Monoclinic Cu4Zn2Sn2SeS3Te4 from first principles

This crystal was built from Cu2ZnSnSe2Te2 (Fmm2) by replacing 75% of the Se by S in an ordered pattern.

Method
The geometry is from r2SCAN (VASP, 500 eV cutoff) under symmetry constraints. Values from PBEsol (VASP) and the machine-learned potential PET-MAD-S 1.6 follow a separate relaxation.

Computing times, on virtual CPUs of a shared Intel Xeon server
Method | k-points | One run
r2SCAN (VASP) | 4×4×4 | not given
r2SCAN (GPAW) | 4×4×4 | 17 min on 8 CPUs
PBEsol (VASP) | 4×4×4 | not given
MS-PBEl (VASP) | 4×4×4 | not given
HSE06 (VASP) | 4×4×4 | not given
PET-MAD-S 1.6 | n/a | under 1 s on 1 CPU
One run is the wall time to compute the 16-atom cell from scratch, at fixed geometry with those k-points, plus any analysis of its bands, orbitals and charges, which differs between methods. HSE06 (VASP) takes its exact exchange from every second k-point along each axis.

The formation energy's elemental references include the S8 molecule.

Structure
The crystal is monoclinic, Cm (No. 8), with a = 11.612 Å, b = 8.285 Å, c = 8.138 Å, β = 90.0°. Its sites are Cu 4b (0.0123, 0.250, 0.750), 4b (0.0030, 0.236, 0.249); Zn 2a (0.7224, 0, 0.508), 2a (0.2196, 0, 0.999); S 2a (0.1050, 0, 0.244), 2a (0.6042, 0, 0.746), 2a (0.1046, 0, 0.752); Se 2a (0.6000, 0, 0.256); Sn 2a (0.2294, 0, 0.499), 2a (0.7308, 0, 0.995); Te 4b (0.3734, 0.264, 0.503), 4b (0.3731, 0.236, 0.997).

Stability
At 0 K, PET-MAD-S 1.6 finds no imaginary vibration at the zone centre.

Properties
Property | Method and value
Formation energy (eV/atom) | r2SCAN gives −0.369, PBEsol gives −0.273, PET-MAD-S 1.6 gives −0.390
Volume per atom (Å³) | r2SCAN gives 24.47, PBEsol gives 23.94, PET-MAD-S 1.6 gives 24.50
Bulk modulus (GPa) | PET-MAD-S 1.6 gives 58

It has no band gap in r2SCAN.